Relaxed structures: PtPdSi2

Biaxial strain was applied to PtPdSi2 in the (010) plane. Positive strain is tensile. Indices refer to the conventional cell of the ordered crystal (P21/m). The atoms and the rest of the lattice relaxed, so that the only stress is the imposed one.

PtPdSi2 (P21/m), -1% biaxial strain in the (010) plane, relaxed in PBEsol:
{"group": "P2_1/m", "cell": {"a": 5.487, "b": 3.598, "c": 5.918, "beta": 90.12}, "sites": [["Pd", "2e", 0.4971, 0.75, 0.3119], ["Pt", "2e", 0.003, 0.25, 0.8075], ["Si", "2e", 0.1755, 0.25, 0.4157], ["Si", "2e", 0.322, 0.75, 0.9165]]}

PtPdSi2 (P21/m), -2% biaxial strain in the (010) plane, relaxed in PBEsol:
{"group": "P2_1/m", "cell": {"a": 5.432, "b": 3.642, "c": 5.859, "beta": 90.12}, "sites": [["Pd", "2e", 0.4963, 0.75, 0.3125], ["Pt", "2e", 0.0038, 0.25, 0.8083], ["Si", "2e", 0.1743, 0.25, 0.4126], ["Si", "2e", 0.3231, 0.75, 0.9133]]}

PtPdSi2 (P21/m), -3% biaxial strain in the (010) plane, relaxed in PBEsol:
{"group": "P2_1/m", "cell": {"a": 5.376, "b": 3.684, "c": 5.799, "beta": 90.12}, "sites": [["Pd", "2e", 0.4955, 0.75, 0.3131], ["Pt", "2e", 0.0045, 0.25, 0.8091], ["Si", "2e", 0.1731, 0.25, 0.4094], ["Si", "2e", 0.3244, 0.75, 0.91]]}

PtPdSi2 (P21/m), -3% biaxial strain in the (010) plane, other dimensions held, relaxed in PBEsol:
{"group": "P2_1/m", "cell": {"a": 5.376, "b": 3.554, "c": 5.799, "beta": 90.12}, "sites": [["Pd", "2e", 0.4931, 0.75, 0.3142], ["Pt", "2e", 0.0067, 0.25, 0.8099], ["Si", "2e", 0.1729, 0.25, 0.4147], ["Si", "2e", 0.3268, 0.75, 0.9151]]}
